Crystal record: MgMnIn4Se8 (R3m)

This crystal was built from MgMnIn4S8 (R3m) by replacing S by Se.

PBEsol: plane-wave DFT (GPAW), gave the structure
PET-OMat-S: machine-learned potential, relaxed for itself
r2SCAN: meta-GGA DFT (VASP), at the PBEsol geometry

Computing times, on virtual CPUs of a shared AMD EPYC server
Method | k-points | One run
PBEsol (GPAW) | 5×5×5 | 4.2 min on 8 CPUs
r2SCAN (VASP) | 5×5×5 | not given
SCAN+rVV10 (VASP) | 5×5×5 | not given
HSE06 (VASP) | 3×3×3 | not given
PET-OMat-S | n/a | under 1 s on 1 CPU
PBEsol+DMFT (w2dynamics) | 6×6×6 | not given
One run is the wall time to compute the 14-atom cell from scratch, at fixed geometry with those k-points, plus any analysis of its bands, orbitals and charges, which differs between methods. DMFT's k-points and times are for primitive cells, which can have fewer atoms, and one run covers its bands and all the iterations of its loop.

The formation energy's elemental references include antiferromagnetic fcc Mn. The density of states is a broadened average over interpolated bands, and can be 20% or more from the value at the Fermi level itself. The spins were started parallel, and another order may lie lower.

Formation energy (eV/atom): PBEsol gives −0.562, PET-OMat-S gives −0.599
Spin moment per atom (μB): PBEsol gives 0.34, r2SCAN gives 0.36
Volume per atom (Å³): PBEsol gives 25.31, PET-OMat-S gives 26.64
Bulk modulus (GPa): PET-OMat-S gives 50
Density of states within 0.4 eV of E_F (states/eV per atom): PBEsol gives 0.16, r2SCAN gives 0.10

It has no band gap in PBEsol, and the states at the Fermi level are mainly Mn d and Se p. In Quantum ESPRESSO, PBEsol converged to another spin state. Dynamical mean-field theory (PBEsol+DMFT in w2dynamics; U = 6 eV and J = 0.76 eV on Mn d; a static U of 3 eV on Se p) describes the paramagnet at 600 K. Such results depend on U and J, and some true Mott insulators stay metals. The paramagnet is a semimetal, or has a gap too narrow to survive at this temperature. It has unscreened d moments of up to 4.4 μB.

At 0 K, PET-OMat-S finds no imaginary vibration at the zone centre.

The crystal is trigonal (R3m). Its primitive cell in POSCAR format:
MgMnIn4Se8
1.0
3.9889 2.303 6.4283
-3.9889 2.303 6.4283
0 -4.606 6.4283
Mg Se Mn In
1 8 1 4
Direct
0.9998 0.9998 0.9998
0.1348 0.1348 0.1348
0.623 0.623 0.623
0.6123 0.1641 0.6123
0.6123 0.6123 0.1641
0.1641 0.6123 0.6123
0.1432 0.6053 0.1432
0.1432 0.1432 0.6053
0.6053 0.1432 0.1432
0.3762 0.3762 0.3762
0.7607 0.7607 0.7607
0.3773 0.8894 0.3773
0.3773 0.3773 0.8894
0.8894 0.3773 0.3773